Relaxed structures: GeBi2Sb2Te7

Biaxial strain was applied to GeBi2Sb2Te7 in the (0001) plane. Positive strain is tensile. The atoms and the rest of the lattice relaxed, so that the only stress is the imposed one.

GeBi2Sb2Te7 (P3m1), +0.5% biaxial strain in the (0001) plane, relaxed in rev-vdW-DF2 (VASP):
{"group": "P3m1", "cell": {"a": 4.368, "c": 23.7}, "sites": [["Bi", "1b", "1/3", "2/3", 0.5818], ["Bi", "1b", "1/3", "2/3", 0.8456], ["Ge", "1a", 0, 0, 0.0039], ["Sb", "1c", "2/3", "1/3", 0.1572], ["Sb", "1c", "2/3", "1/3", 0.4122], ["Te", "1a", 0, 0, 0.2286], ["Te", "1a", 0, 0, 0.4946], ["Te", "1a", 0, 0, 0.7711], ["Te", "1b", "1/3", "2/3", 0.0739], ["Te", "1b", "1/3", "2/3", 0.3406], ["Te", "1c", "2/3", "1/3", 0.6566], ["Te", "1c", "2/3", "1/3", 0.9338]]}

GeBi2Sb2Te7 (P3m1), +1.5% biaxial strain in the (0001) plane, other dimensions held, relaxed in rev-vdW-DF2 (VASP):
{"group": "P3m1", "cell": {"a": 4.411, "c": 23.833}, "sites": [["Bi", "1b", "1/3", "2/3", 0.581], ["Bi", "1b", "1/3", "2/3", 0.8466], ["Ge", "1a", 0, 0, 0.0041], ["Sb", "1c", "2/3", "1/3", 0.1566], ["Sb", "1c", "2/3", "1/3", 0.4125], ["Te", "1a", 0, 0, 0.2271], ["Te", "1a", 0, 0, 0.4944], ["Te", "1a", 0, 0, 0.7732], ["Te", "1b", "1/3", "2/3", 0.0738], ["Te", "1b", "1/3", "2/3", 0.3418], ["Te", "1c", "2/3", "1/3", 0.6548], ["Te", "1c", "2/3", "1/3", 0.9342]]}
